Relaxed structures: NbSnS2Se2

Sheets with different numbers of (100) layers were taken from layered NbSnS2Se2, stacked as in the bulk. Indices refer to the conventional cell of the ordered crystal (Pm). Each sheet stands free in vacuum, and its atoms and in-plane lattice relaxed.

A sheet of NbSnS2Se2 (Pm), 1 layer, relaxed in PBE+D3(BJ):
6
Lattice="6.6341 0 0 0 3.616 0 0 0 16.0036" pbc="T T F"
S 5.48 1.808 6.483
S 2.124 0 6.555
Nb 0.035 0 7.614
Sn 3.297 1.808 8.159
Se 0.922 1.808 9.403
Se 4.727 0 9.518

A sheet of NbSnS2Se2 (Pm), 2 layers, relaxed in PBE+D3(BJ):
12
Lattice="6.6379 0 0 0 3.6084 0 0 0 21.794" pbc="T T F"
S 2.111 0 6.527
S 5.484 1.804 6.469
Nb 0.03 0 7.613
Sn 3.285 1.804 8.125
Se 0.93 1.804 9.389
Se 4.702 0 9.493
S 2.236 0 12.34
S 5.627 1.804 12.31
Nb 0.167 0 13.45
Sn 3.418 1.804 13.945
Se 1.063 1.804 15.227
Se 4.838 0 15.319

A sheet of NbSnS2Se2 (Pm), 3 layers, relaxed in PBE+D3(BJ):
18
Lattice="6.6396 0 0 0 3.6059 0 0 0 27.5845" pbc="T T F"
S 2.108 0 6.528
S 5.479 1.803 6.467
Nb 0.026 0 7.611
Sn 3.282 1.803 8.127
Se 0.925 1.803 9.387
Se 4.701 0 9.493
S 2.219 0 12.31
S 5.635 1.803 12.297
Nb 0.162 0 13.455
Sn 3.406 1.803 13.902
Se 1.074 1.803 15.213
Se 4.808 0 15.291
S 2.357 0 18.134
S 5.75 1.803 18.099
Nb 0.286 0 19.243
Sn 3.538 1.803 19.735
Se 1.184 1.803 21.02
Se 4.961 0 21.11
